Relaxed structures: SrPd3Cu2

In SrPd3Cu2, a fraction x of the Cu atoms was replaced by Ag. Every composition used one cell of 12 atoms with 4 of these sites, and the atoms and the lattice relaxed.

SrPd3Cu2 (P6/mmm), relaxed in BEEF-vdW (VASP):
{"group": "P6/mmm", "cell": {"a": 5.557, "c": 4.16}, "sites": [["Cu", "2c", "1/3", "2/3", 0], ["Pd", "3g", 0, 0.5, 0.5], ["Sr", "1a", 0, 0, 0]]}

Sr2Pd6Cu3Ag (P-6m2), relaxed in PBEsol (VASP):
{"group": "P-6m2", "cell": {"a": 5.411, "c": 8.319}, "sites": [["Ag", "1a", 0, 0, 0], ["Cu", "1b", 0, 0, 0.5], ["Cu", "1c", "1/3", "2/3", 0], ["Cu", "1d", "1/3", "2/3", 0.5], ["Pd", "6n", 0.1684, 0.3367, 0.2576], ["Sr", "1e", "2/3", "1/3", 0], ["Sr", "1f", "2/3", "1/3", 0.5]]}

Sr2Pd6Cu3Ag (P-6m2), relaxed in BEEF-vdW (VASP):
{"group": "P-6m2", "cell": {"a": 5.581, "c": 8.531}, "sites": [["Ag", "1a", 0, 0, 0], ["Cu", "1b", 0, 0, 0.5], ["Cu", "1c", "1/3", "2/3", 0], ["Cu", "1d", "1/3", "2/3", 0.5], ["Pd", "6n", 0.1685, 0.337, 0.2581], ["Sr", "1e", "2/3", "1/3", 0], ["Sr", "1f", "2/3", "1/3", 0.5]]}

SrPd3CuAg (P63/mmc), relaxed in PBEsol (VASP):
{"group": "P6_3/mmc", "cell": {"a": 5.42, "c": 8.549}, "sites": [["Ag", "2d", "1/3", "2/3", 0.75], ["Cu", "2c", "1/3", "2/3", 0.25], ["Pd", "6g", 0, 0.5, 0], ["Sr", "2b", 0, 0, 0.25]]}

SrPd3CuAg (P63/mmc), relaxed in BEEF-vdW (VASP):
{"group": "P6_3/mmc", "cell": {"a": 5.595, "c": 8.772}, "sites": [["Ag", "2d", "1/3", "2/3", 0.75], ["Cu", "2c", "1/3", "2/3", 0.25], ["Pd", "6g", 0, 0.5, 0], ["Sr", "2b", 0, 0, 0.25]]}

Sr2Pd6CuAg3 (P-6m2), relaxed in PBEsol (VASP):
{"group": "P-6m2", "cell": {"a": 5.438, "c": 8.704}, "sites": [["Ag", "1c", "1/3", "2/3", 0], ["Ag", "1d", "1/3", "2/3", 0.5], ["Ag", "1f", "2/3", "1/3", 0.5], ["Cu", "1e", "2/3", "1/3", 0], ["Pd", "6n", 0.5019, 0.0038, 0.244], ["Sr", "1a", 0, 0, 0], ["Sr", "1b", 0, 0, 0.5]]}

Sr2Pd6CuAg3 (P-6m2), relaxed in BEEF-vdW (VASP):
{"group": "P-6m2", "cell": {"a": 5.62, "c": 8.932}, "sites": [["Ag", "1c", "1/3", "2/3", 0], ["Ag", "1d", "1/3", "2/3", 0.5], ["Ag", "1f", "2/3", "1/3", 0.5], ["Cu", "1e", "2/3", "1/3", 0], ["Pd", "6n", 0.5021, 0.0042, 0.2437], ["Sr", "1a", 0, 0, 0], ["Sr", "1b", 0, 0, 0.5]]}

SrPd3Ag2 (P6/mmm), relaxed in r2SCAN (VASP):
{"group": "P6/mmm", "cell": {"a": 5.525, "c": 4.465}, "sites": [["Ag", "2c", "1/3", "2/3", 0], ["Pd", "3g", 0, 0.5, 0.5], ["Sr", "1a", 0, 0, 0]]}

SrPd3Ag2 (P6/mmm), relaxed in PBEsol (VASP):
{"group": "P6/mmm", "cell": {"a": 5.449, "c": 4.441}, "sites": [["Ag", "2c", "1/3", "2/3", 0], ["Pd", "3g", 0, 0.5, 0.5], ["Sr", "1a", 0, 0, 0]]}

SrPd3Ag2 (P6/mmm), relaxed in BEEF-vdW (VASP):
{"group": "P6/mmm", "cell": {"a": 5.635, "c": 4.561}, "sites": [["Ag", "2c", "1/3", "2/3", 0], ["Pd", "3g", 0, 0.5, 0.5], ["Sr", "1a", 0, 0, 0]]}
